Tl2AlF5 (I4mm)

Tl2AlF5 was built from In2AlF5 (I4mm) by replacing In by Tl.

How was it computed?
We optimised the atoms and lattice with plane-wave rev-vdW-DF2 in VASP, keeping the symmetry. We then ran the hybrid HSE06 (VASP) and mTASK (VASP) on the result. For comparison we relaxed it with r2SCAN+rVV10 (VASP).

Computing times, on virtual CPUs of a shared AMD EPYC server
Method | k-points | One run
rev-vdW-DF2 (VASP) | 9×9×9 | 4.5 min on 12 CPUs
r2SCAN+rVV10 (VASP) | 9×9×9 | 3.1 min on 16 CPUs
mTASK (VASP) | 9×9×9 | 19 min on 4 CPUs
r2SCANh (VASP) | 5×5×5 | 13 min on 16 CPUs
HSE06 (VASP) | 5×5×5 | 25 min on 16 CPUs
HSE06+BSE (VASP) | 6×6×6 | 22 min on 16 CPUs
One run is the wall time to compute the 8-atom cell from scratch, at fixed geometry with those k-points, plus any analysis of its bands, orbitals and charges, which differs between methods. The time of a method with +BSE in its name includes its semilocal bands and screening, but not the run whose gap it borrows.

A machine-learned potential finds that this structure, once disturbed, distorts and gains at least 6 meV per atom. Spin-orbit coupling is left out of the properties listed below, though the crystal holds Tl. mTASK is a more strongly nonlocal form of the meta-GGA TASK, made for the gaps of low-dimensional materials.

Where are the atoms?
The crystal is tetragonal (I4mm). Its primitive cell in fractional coordinates:
a, b, c = 5.934, 5.934, 5.934 Å; α, β, γ = 117.06°, 117.06°, 95.18°
F 0.4318 0.4318 0
F 0.3643 0.3643 0.3982
F 0.3643 0.9661 0
F 0.9661 0.9661 0.6018
F 0.9661 0.3643 0
Al 0.2166 0.2166 0
Tl 0.4628 0.9628 0.5
Tl 0.9628 0.4628 0.5

Al has 5 F at 1.72 to 1.79 Å; Tl has 4 F at 2.76 Å.

What does the calculation predict?
Property | Method and value
Band gap (eV) | rev-vdW-DF2 gives 4.33, HSE06 gives 5.56, r2SCAN+rVV10 gives 4.58, mTASK gives 7.14
Formation energy (eV/atom) | rev-vdW-DF2 gives −2.728, r2SCAN+rVV10 gives −2.878
Volume per atom (Å³) | rev-vdW-DF2 gives 19.20, r2SCAN+rVV10 gives 18.18
Harmonic-mean electron mass (m_e) | rev-vdW-DF2 gives 0.610, r2SCAN+rVV10 gives 0.590
Harmonic-mean hole mass (m_e) | r2SCAN+rVV10 gives 1.17

In rev-vdW-DF2 the gap is direct; the valence edge is mainly F p and Tl s; the conduction edge is mainly Tl p. Excitons were added by the Bethe-Salpeter equation (HSE06+BSE, in VASP), on r2SCAN bands moved rigidly to the gap of HSE06. In tests, such excitons' binding energies lay 10 to 90% above those of published calculations. The ions are held still. In a polar crystal their screening weakens the real binding, at times severalfold if it is well under 1 eV. The equation's k-mesh and limited bands can put its refractive index 5% off, or 10% near the absorption edge. HSE06's gap is often 1 to 3 eV too narrow in a wide-gap crystal, and about 1 eV in a thin film, which puts the excitons too low by as much, and an index up to 15% too high. In HSE06+BSE, the lowest direct exciton's binding energy is 1.10 eV, the lowest bright exciton's energy is 4.49 eV and the mean refractive index at 589 nm is 1.82. The binding energy counts from the smallest direct gap, and that exciton is bright.